Relaxed structures: SrCu4Sn

In SrCu4Sn, one Cu atom in 16 was replaced by Mn, Fe or Ag. All runs used one cell of 24 atoms, in which the atoms and the lattice relaxed.

SrCu4Sn (F-43m), relaxed in r2SCAN (VASP):
{"group": "F-43m", "cell": {"a": 7.364}, "sites": [["Cu", "16e", 0.1245, 0.1245, 0.6245], ["Sn", "4c", 0.25, 0.25, 0.25], ["Sr", "4a", 0, 0, 0]]}

Mn substituting for Cu in SrCu4Sn (F-43m), 1 in 16, spin-polarized, relaxed in r2SCAN (VASP):
{"group": "R3m", "cell": {"a": 10.461, "c": 12.821}, "sites": [["Cu", "9b", 0.085, 0.1701, 0.5427], ["Cu", "9b", 0.1674, 0.3347, 0.7097], ["Cu", "9b", 0.1691, 0.0846, 0.209], ["Cu", "18c", 0.0006, 0.2485, 0.8744], ["Mn", "3a", 0, 0, 0.3808], ["Sn", "3a", 0, 0, 0.7526], ["Sn", "9b", 0.168, 0.3361, 0.0803], ["Sr", "3a", 0, 0, 0.0026], ["Sr", "9b", 0.1693, 0.3386, 0.3309]]}

Mn substituting for Cu in SrCu4Sn (F-43m), 1 in 16, spin-polarized, relaxed in PBEsol (VASP):
{"group": "R3m", "cell": {"a": 10.355, "c": 12.698}, "sites": [["Cu", "9b", 0.0846, 0.1692, 0.5418], ["Cu", "9b", 0.1674, 0.3348, 0.7097], ["Cu", "9b", 0.1685, 0.0843, 0.2096], ["Cu", "18c", 0.0006, 0.2486, 0.8744], ["Mn", "3a", 0, 0, 0.3802], ["Sn", "3a", 0, 0, 0.7527], ["Sn", "9b", 0.1686, 0.3371, 0.0804], ["Sr", "3a", 0, 0, 0.0031], ["Sr", "9b", 0.1691, 0.3381, 0.331]]}

Fe substituting for Cu in SrCu4Sn (F-43m), 1 in 16, spin-polarized, relaxed in r2SCAN (VASP):
{"group": "R3m", "cell": {"a": 10.459, "c": 12.723}, "sites": [["Cu", "9b", 0.0008, 0.5004, 0.6243], ["Cu", "9b", 0.0844, 0.1688, 0.79], ["Cu", "9b", 0.1689, 0.0845, 0.4598], ["Cu", "18c", 0.0852, 0.4175, 0.7915], ["Fe", "3a", 0, 0, 0.6213], ["Sn", "3a", 0, 0, 0.2484], ["Sn", "9b", 0.001, 0.5005, 0.2525], ["Sr", "3a", 0, 0, 0.9975], ["Sr", "9b", 0.004, 0.502, 0.0012]]}

Fe substituting for Cu in SrCu4Sn (F-43m), 1 in 16, spin-polarized, relaxed in PBEsol (VASP):
{"group": "R3m", "cell": {"a": 10.34, "c": 12.64}, "sites": [["Cu", "9b", 0.0009, 0.5005, 0.6237], ["Cu", "9b", 0.0841, 0.1681, 0.7884], ["Cu", "9b", 0.1681, 0.084, 0.4607], ["Cu", "18c", 0.0852, 0.4177, 0.7918], ["Fe", "3a", 0, 0, 0.6211], ["Sn", "3a", 0, 0, 0.2473], ["Sn", "9b", 0.0057, 0.5028, 0.2534], ["Sr", "3a", 0, 0, 0.9954], ["Sr", "9b", 0.0052, 0.5026, 0.0021]]}

Ag substituting for Cu in SrCu4Sn (F-43m), 1 in 16, relaxed in r2SCAN (VASP):
{"group": "R3m", "cell": {"a": 10.461, "c": 12.882}, "sites": [["Ag", "3a", 0, 0, 0.376], ["Cu", "9b", 0, 0.5, 0.3753], ["Cu", "9b", 0.0841, 0.1682, 0.5486], ["Cu", "9b", 0.168, 0.084, 0.2], ["Cu", "18c", 0.0009, 0.2515, 0.875], ["Sn", "3a", 0, 0, 0.7466], ["Sn", "9b", 0.0074, 0.5037, 0.7524], ["Sr", "3a", 0, 0, 0.9932], ["Sr", "9b", 0.0019, 0.5009, 0.0017]]}

Ag substituting for Cu in SrCu4Sn (F-43m), 1 in 16, relaxed in PBEsol (VASP):
{"group": "R3m", "cell": {"a": 10.369, "c": 12.762}, "sites": [["Ag", "3a", 0, 0, 0.3759], ["Cu", "9b", 0.0001, 0.5001, 0.3754], ["Cu", "9b", 0.0841, 0.1682, 0.5477], ["Cu", "9b", 0.1682, 0.0841, 0.2011], ["Cu", "18c", 0.001, 0.2511, 0.875], ["Sn", "3a", 0, 0, 0.7478], ["Sn", "9b", 0.0062, 0.5031, 0.7517], ["Sr", "3a", 0, 0, 0.9947], ["Sr", "9b", 0.0009, 0.5005, 0.0013]]}
